Relaxed structures: CaSeO3

Films of CaSeO3 with (110) faces were cut to different thicknesses. Each has the bulk's composition, and bare surfaces. Indices refer to the conventional cell of the ordered crystal (Pnma). The in-plane lattice was held at the bulk's, and all atoms relaxed.

CaSeO3 (Pnma), relaxed in PBE (Quantum ESPRESSO):
{"group": "Pnma", "cell": {"a": 6.515, "b": 8.488, "c": 5.412}, "sites": [["Ca", "4b", 0, 0, 0.5], ["O", "4c", 0.0819, 0.75, 0.7024], ["O", "8d", 0.1744, 0.5926, 0.129], ["Se", "4c", 0.0316, 0.75, 0.0164]]}

The (110) surface of CaSeO3 (Pnma), 5.2 Å film, relaxed in PBE (Quantum ESPRESSO):
20
Lattice="5.4121 0 0 0 10.7001 0 0 0 17.9995" pbc="T T F"
O 1.219 6.75 6.692
Se 2.804 6.173 6.865
O 1.508 10.232 7.432
O 4.187 10.403 7.421
Ca 0.091 8.414 7.68
O 2.633 4.739 7.778
O 3.463 7.288 8.078
Ca 0.224 1.253 8.383
Se 2.849 10.389 8.491
O 2.669 1.402 8.815
O 5.375 3.355 9.184
Se 0.142 5.069 9.508
Ca 2.93 3.505 9.616
O 0.757 8.17 9.921
O 5.339 0.019 10.222
Ca 2.797 7.044 10.32
O 1.481 5.055 10.579
O 4.215 5.226 10.567
Se 0.098 9.285 11.134
O 3.925 8.708 11.307

The (110) surface of CaSeO3 (Pnma), 7.8 Å film, relaxed in PBE (Quantum ESPRESSO):
30
Lattice="5.4121 0 0 0 10.7001 0 0 0 20.585" pbc="T T F"
Se 2.746 6.721 6.598
O 2.935 5.022 6.651
O 1.089 6.943 6.917
O 1.941 9.938 7.409
Ca 5.403 8.685 7.84
Ca 2.712 3.324 8.015
O 3.503 7.255 8.104
O 4.291 0.067 8.531
O 1.944 1.424 8.934
O 4.838 3.323 8.92
Se 2.603 10.495 8.862
Se 5.356 4.985 9.079
O 1.609 4.759 9.486
O 0.742 8.074 9.972
Ca 0 1.389 10.293
Ca 2.706 6.739 10.293
O 4.67 5.403 10.613
O 3.803 8.719 11.099
Se 0.056 8.492 11.506
O 3.468 1.353 11.651
Se 2.809 2.983 11.723
O 0.574 10.154 11.665
O 1.121 2.71 12.054
O 1.91 6.222 12.481
Ca 2.7 10.153 12.57
Ca 0.009 4.792 12.745
O 3.471 3.539 13.176
O 4.323 6.534 13.668
O 2.477 8.455 13.934
Se 2.666 6.756 13.987

The (110) surface of CaSeO3 (Pnma), 10.3 Å film, relaxed in PBE (Quantum ESPRESSO):
40
Lattice="5.4121 0 0 0 10.7001 0 0 0 23.1705" pbc="T T F"
Se 2.769 6.727 6.585
O 2.961 5.031 6.656
O 1.108 6.946 6.878
O 1.94 9.974 7.383
Ca 0.018 8.682 7.811
Ca 2.731 3.352 8.035
O 3.505 7.28 8.1
O 4.315 0.048 8.498
Se 2.626 10.479 8.844
O 4.873 3.344 8.932
O 2.005 1.428 8.956
Se 5.382 5.005 9.163
O 1.648 4.783 9.532
O 0.698 8.012 9.948
Ca 0.004 1.357 10.223
Ca 2.764 6.796 10.286
O 4.68 5.361 10.701
O 3.829 8.776 11.207
Se 0.111 8.588 11.48
O 0.741 10.199 11.481
O 3.447 1.297 11.69
Se 2.817 2.908 11.69
O 1.123 2.72 11.963
O 1.974 6.136 12.469
Ca 0.058 4.7 12.884
Ca 2.711 10.139 12.948
O 3.404 3.484 13.222
O 4.354 6.714 13.639
Se 2.676 6.492 14.008
O 2.166 8.153 14.238
O 4.711 10.068 14.215
Se 5.332 1.017 14.326
O 1.609 0.749 14.673
O 0.799 4.217 15.071
Ca 0.025 8.144 15.136
Ca 2.724 2.815 15.36
O 4.646 1.523 15.788
O 3.814 4.551 16.293
O 0.255 6.465 16.515
Se 0.063 4.769 16.585
